Relaxed structures: U2CrN3

Films of U2CrN3 with (010) faces were cut to different thicknesses. Each has the bulk's composition, and bare surfaces. Indices refer to the conventional cell of the ordered crystal (Immm). The in-plane lattice was held at the bulk's, and all atoms relaxed.

U2CrN3 (Immm), spin-polarized, relaxed in LDA (doubtful):
{"group": "Immm", "cell": {"a": 3.22, "b": 3.652, "c": 12.031}, "sites": [["Cr", "2a", 0, 0, 0], ["N", "2d", 0, 0.5, 0], ["N", "4i", 0, 0, 0.1678], ["U", "4i", 0, 0, 0.3551]]}

The (010) surface of U2CrN3 (Immm), 3.7 Å film, spin-polarized, relaxed in PBEsol:
12
Lattice="12.1419 0 0 0 3.242 0 0 0 14.8388" pbc="T T F"
N 0 0 6.232
U 1.733 1.621 6.547
Cr 6.071 1.621 6.542
U 10.408 1.621 6.547
N 4.031 1.621 6.788
N 8.111 1.621 6.788
N 2.04 0 8.051
N 10.102 0 8.051
Cr 0 0 8.296
U 4.338 0 8.292
U 7.804 0 8.292
N 6.071 1.621 8.606

The (010) surface of U2CrN3 (Immm), 3.7 Å film, spin-polarized, relaxed in LDA:
12
Lattice="12.0304 0 0 0 3.2201 0 0 0 14.8388" pbc="T T F"
N 0 0 6.217
U 1.736 1.61 6.528
U 10.294 1.61 6.528
Cr 6.015 1.61 6.638
N 4.002 1.61 6.803
N 8.028 1.61 6.803
N 2.013 0 8.036
N 10.018 0 8.036
Cr 0 0 8.201
U 4.279 0 8.311
U 7.751 0 8.311
N 6.015 1.61 8.622

The (010) surface of U2CrN3 (Immm), 5.5 Å film, spin-polarized, relaxed in PBEsol (doubtful):
18
Lattice="12.1419 0 0 0 3.242 0 0 0 16.6777" pbc="T T F"
N 0 0 6.268
Cr 6.071 1.621 6.414
U 1.724 1.621 6.642
U 10.418 1.621 6.642
N 3.928 1.621 6.726
N 8.214 1.621 6.726
Cr 0 0 8.339
N 2.023 0 8.339
U 4.331 0 8.339
U 7.81 0 8.339
N 10.119 0 8.339
N 6.071 1.621 8.339
U 1.724 1.621 10.035
N 3.928 1.621 9.952
N 8.214 1.621 9.952
U 10.418 1.621 10.035
Cr 6.071 1.621 10.264
N 0 0 10.409

The (010) surface of U2CrN3 (Immm), 5.5 Å film, spin-polarized, relaxed in LDA:
18
Lattice="12.0304 0 0 0 3.2201 0 0 0 16.6777" pbc="T T F"
N 0 0 6.293
Cr 6.015 1.61 6.441
U 1.709 1.61 6.654
N 3.91 1.61 6.727
N 8.12 1.61 6.727
U 10.321 1.61 6.654
Cr 0 0 8.339
N 2.003 0 8.339
U 4.292 0 8.339
U 7.739 0 8.339
N 10.028 0 8.339
N 6.015 1.61 8.339
U 1.709 1.61 10.024
N 3.91 1.61 9.95
N 8.12 1.61 9.95
U 10.321 1.61 10.024
Cr 6.015 1.61 10.237
N 0 0 10.385

The (010) surface of U2CrN3 (Immm), 7.4 Å film, spin-polarized, relaxed in PBEsol (doubtful):
24
Lattice="12.1419 0 0 0 3.242 0 0 0 18.5165" pbc="T T F"
N 0 0 6.181
Cr 6.071 1.621 6.52
U 1.717 1.621 6.631
U 10.424 1.621 6.631
N 3.949 1.621 6.753
N 8.193 1.621 6.753
Cr 0 0 8.223
N 2.03 0 8.296
N 10.111 0 8.296
U 4.312 0 8.352
U 7.83 0 8.352
N 6.071 1.621 8.386
N 0 0 10.131
U 1.759 1.621 10.164
N 4.04 1.621 10.22
N 8.101 1.621 10.22
U 10.382 1.621 10.164
Cr 6.071 1.621 10.293
N 2.122 0 11.763
N 10.02 0 11.763
U 4.354 0 11.885
U 7.788 0 11.885
Cr 0 0 11.997
N 6.071 1.621 12.335

The (010) surface of U2CrN3 (Immm), 7.4 Å film, spin-polarized, relaxed in LDA (doubtful):
24
Lattice="12.0304 0 0 0 3.2201 0 0 0 18.5165" pbc="T T F"
N 0 0 6.193
U 1.707 1.61 6.638
Cr 6.015 1.61 6.603
U 10.323 1.61 6.638
N 3.94 1.61 6.774
N 8.09 1.61 6.774
Cr 0 0 8.21
N 2.01 0 8.29
N 10.02 0 8.29
U 4.275 0 8.371
U 7.756 0 8.371
N 6.015 1.61 8.428
N 0 0 10.089
U 1.741 1.61 10.146
U 10.29 1.61 10.146
N 4.005 1.61 10.226
N 8.026 1.61 10.226
Cr 6.015 1.61 10.307
N 2.075 0 11.742
N 9.956 0 11.742
Cr 0 0 11.914
U 4.308 0 11.878
U 7.722 0 11.878
N 6.015 1.61 12.323
